Relaxed structures: Nb3Au2

The amount of W in Nb3Au2 was varied, by putting it in place of one Nb atom (next to 2 Au and 12 Nb) in cells of 45, 25 and 10 atoms. In each cell the atoms and the lattice relaxed.

Nb3Au2 (I4/mmm), relaxed in LAK (VASP):
{"group": "I4/mmm", "cell": {"a": 3.467, "c": 15.662}, "sites": [["Au", "4e", 0, 0, 0.1979], ["Nb", "2a", 0, 0, 0], ["Nb", "4e", 0, 0, 0.4002]]}

Nb3Au2 (I4/mmm), relaxed in HSE12s (our DFT code):
{"group": "I4/mmm", "cell": {"a": 3.382, "c": 15.309}, "sites": [["Au", "4e", 0, 0, 0.1994], ["Nb", "2a", 0, 0, 0], ["Nb", "4e", 0, 0, 0.4008]]}

W substituting for Nb (next to 2 Au and 12 Nb) in Nb3Au2 (I4/mmm), 3.7% W, relaxed in r2SCAN (our DFT code):
{"group": "I4/mmm", "cell": {"a": 10.188, "c": 15.289}, "sites": [["Au", "4e", 0, 0, 0.2006], ["Au", "16m", 0.1673, 0.1673, 0.3012], ["Au", "16n", 0, 0.333, 0.1995], ["Nb", "4e", 0, 0, 0.3999], ["Nb", "8h", 0.1669, 0.1669, 0.5], ["Nb", "8i", 0, 0.3327, 0], ["Nb", "16m", 0.1646, 0.1646, 0.0998], ["Nb", "16n", 0, 0.3338, 0.4], ["W", "2a", 0, 0, 0]]}

W substituting for Nb (next to 2 Au and 12 Nb) in Nb3Au2 (I4/mmm), 3.7% W, relaxed in PBEsol (our DFT code):
{"group": "I4/mmm", "cell": {"a": 10.105, "c": 15.164}, "sites": [["Au", "4e", 0, 0, 0.2007], ["Au", "16m", 0.1672, 0.1672, 0.3009], ["Au", "16n", 0, 0.3331, 0.1998], ["Nb", "4e", 0, 0, 0.3998], ["Nb", "8h", 0.1669, 0.1669, 0.5], ["Nb", "8i", 0, 0.3327, 0], ["Nb", "16m", 0.1649, 0.1649, 0.0999], ["Nb", "16n", 0, 0.3338, 0.3999], ["W", "2a", 0, 0, 0]]}

W substituting for Nb (next to 2 Au and 12 Nb) in Nb3Au2 (I4/mmm), 3.7% W, relaxed in HSE06 (our DFT code):
{"group": "I4/mmm", "cell": {"a": 10.14, "c": 15.294}, "sites": [["Au", "4e", 0, 0, 0.2005], ["Au", "16m", 0.1673, 0.1673, 0.3013], ["Au", "16n", 0, 0.3329, 0.1995], ["Nb", "4e", 0, 0, 0.4007], ["Nb", "8h", 0.1668, 0.1668, 0.5], ["Nb", "8i", 0, 0.3328, 0], ["Nb", "16m", 0.1646, 0.1646, 0.0994], ["Nb", "16n", 0, 0.334, 0.4005], ["W", "2a", 0, 0, 0]]}

W substituting for Nb (next to 2 Au and 12 Nb) in Nb3Au2 (I4/mmm), 6.67% W, relaxed in r2SCAN (our DFT code):
{"group": "I4/m", "cell": {"a": 7.579, "c": 15.306}, "sites": [["Au", "4e", 0, 0, 0.1999], ["Au", "16i", 0.0994, 0.3005, 0.301], ["Nb", "4e", 0, 0, 0.3999], ["Nb", "8h", 0.1003, 0.3004, 0.5], ["Nb", "16i", 0.099, 0.2971, 0.0996], ["W", "2a", 0, 0, 0]]}

W substituting for Nb (next to 2 Au and 12 Nb) in Nb3Au2 (I4/mmm), 6.67% W, relaxed in PBEsol (our DFT code):
{"group": "I4/m", "cell": {"a": 7.521, "c": 15.172}, "sites": [["Au", "4e", 0, 0, 0.2], ["Au", "16i", 0.0994, 0.3003, 0.3006], ["Nb", "4e", 0, 0, 0.3999], ["Nb", "8h", 0.1004, 0.3004, 0.5], ["Nb", "16i", 0.0991, 0.2974, 0.0997], ["W", "2a", 0, 0, 0]]}

W substituting for Nb (next to 2 Au and 12 Nb) in Nb3Au2 (I4/mmm), 6.67% W, relaxed in HSE06 (our DFT code):
{"group": "I4/m", "cell": {"a": 7.542, "c": 15.315}, "sites": [["Au", "4e", 0, 0, 0.1998], ["Au", "16i", 0.0995, 0.3006, 0.301], ["Nb", "4e", 0, 0, 0.4006], ["Nb", "8h", 0.1002, 0.3004, 0.5], ["Nb", "16i", 0.0992, 0.2973, 0.0989], ["W", "2a", 0, 0, 0]]}

W substituting for Nb (next to 2 Au and 12 Nb) in Nb3Au2 (I4/mmm), 16.7% W, relaxed in r2SCAN (our DFT code):
10
Lattice="-3.3735 3.3735 0 3.3721 3.3721 0 1.6861 1.6861 -7.6519" pbc="T T T"
Nb -0.001 3.373 -6.14
Nb 3.372 3.372 -6.136
Au 1.686 1.686 -4.609
Au 1.685 5.059 -4.601
Au -0.001 3.373 -3.05
Au 3.372 3.372 -3.043
Nb 1.686 1.686 -1.516
Nb 1.685 5.059 -1.512
W 0 0 0
Nb -0.001 3.373 0

W substituting for Nb (next to 2 Au and 12 Nb) in Nb3Au2 (I4/mmm), 16.7% W, relaxed in PBEsol (our DFT code):
10
Lattice="-3.3493 3.3493 0 3.3485 3.3485 0 1.6743 1.6743 -7.5836" pbc="T T T"
Nb 0 3.349 -6.082
Nb 3.349 3.349 -6.078
Au 1.674 1.674 -4.562
Au 1.674 5.023 -4.554
Au 0 3.349 -3.029
Au 3.349 3.349 -3.021
Nb 1.674 1.674 -1.505
Nb 1.674 5.023 -1.502
W 0 0 0
Nb 0 3.349 0

W substituting for Nb (next to 2 Au and 12 Nb) in Nb3Au2 (I4/mmm), 16.7% W, relaxed in LAK (VASP):
10
Lattice="-3.43 3.43 0 3.4286 3.4286 0 1.7143 1.7143 -7.8311" pbc="T T T"
Nb -0.001 3.429 -6.295
Nb 3.429 3.429 -6.289
Au 1.714 1.714 -4.739
Au 1.714 5.144 -4.733
Au -0.001 3.429 -3.098
Au 3.429 3.429 -3.092
Nb 1.714 1.714 -1.542
Nb 1.714 5.144 -1.537
W 0 0 0
Nb -0.001 3.429 0

W substituting for Nb (next to 2 Au and 12 Nb) in Nb3Au2 (I4/mmm), 16.7% W, relaxed in HSE12s (our DFT code):
10
Lattice="-3.3527 3.3527 0 3.3531 3.3531 0 1.6765 1.6765 -7.6661" pbc="T T T"
Nb 0 3.353 -6.167
Nb 3.353 3.353 -6.161
Au 1.677 1.677 -4.62
Au 1.677 5.029 -4.612
Au 0 3.353 -3.054
Au 3.353 3.353 -3.046
Nb 1.677 1.677 -1.505
Nb 1.677 5.029 -1.499
W 0 0 0
Nb 0 3.353 0

W substituting for Nb (next to 2 Au and 12 Nb) in Nb3Au2 (I4/mmm), 16.7% W, relaxed in HSE06 (our DFT code):
10
Lattice="-3.3575 3.3575 0 3.3578 3.3578 0 1.6789 1.6789 -7.6566" pbc="T T T"
Nb 0 3.358 -6.155
Nb 3.358 3.358 -6.149
Au 1.679 1.679 -4.614
Au 1.679 5.037 -4.606
Au 0 3.358 -3.05
Au 3.358 3.358 -3.043
Nb 1.679 1.679 -1.507
Nb 1.679 5.037 -1.502
W 0 0 0
Nb 0 3.358 0
